Sc2CrFeO6 (R3)

Sc2CrFeO6 was modelled from Bi2MnFeO6 (R3; itself made from BiFeO3 by substitution) by replacing Bi by Sc, then replacing Mn by Cr.

Structure relaxed by PBE in the program Quantum ESPRESSO. Also run on that structure: rev-vdW-DF2+U (VASP; U = 3 eV on Cr d, U = 4.5 eV on Mn d, U = 5.3 eV on Fe d, U = 5 eV on Co d, U = 5.3 eV on Ni d). Relaxed separately: the machine-learned potential PET-OMat-S.

Computing times, on virtual CPUs of a shared server
Method | k-points | One run
PBE (Quantum ESPRESSO) | 7×7×7 | 2.5 min on 8 CPUs
rev-vdW-DF2+U (VASP) | 7×7×7 | not given
PET-OMat-S | n/a | under 1 s on 1 CPU
One run is the wall time to compute the 10-atom cell from scratch, at fixed geometry with those k-points, plus any analysis of its bands, orbitals and charges, which differs between methods.

Bulk Sc2CrFeO6 was computed with one antiparallel order, which can lower its symmetry. At its relaxed geometry under PBE, the parallel order ends about 1105 meV per magnetic atom higher, and no other order was tried.

{"space_group": "R3 (No. 146, hexagonal axes)", "abc_angstrom": [5.195, 5.195, 13.983], "angles": [90, 90, 120], "sites": [["O", "9b", 0.3448, 0.3062, 0.2183], ["O", "9b", 0.0275, 0.3801, 0.0481], ["Cr", "3a", 0, 0, 0.2883], ["Fe", "3a", 0, 0, 0.7764], ["Sc", "3a", 0, 0, 0.4949], ["Sc", "3a", 0, 0, 0.9872]]}

Property | Method and value
Band gap (eV) | PBE gives 0.54, rev-vdW-DF2+U gives 1.98
Formation energy (eV/atom) | PBE gives −2.559
Spin moment per atom (μB) | PBE gives 0.20, rev-vdW-DF2+U gives 0.20
Volume per atom (Å³) | PBE gives 10.90, PET-OMat-S gives 11.12

In PBE the valence edge is mainly Cr d and O p; the conduction edge is mainly Fe d.

At 0 K, PET-OMat-S finds no imaginary vibration in a supercell of 80 atoms.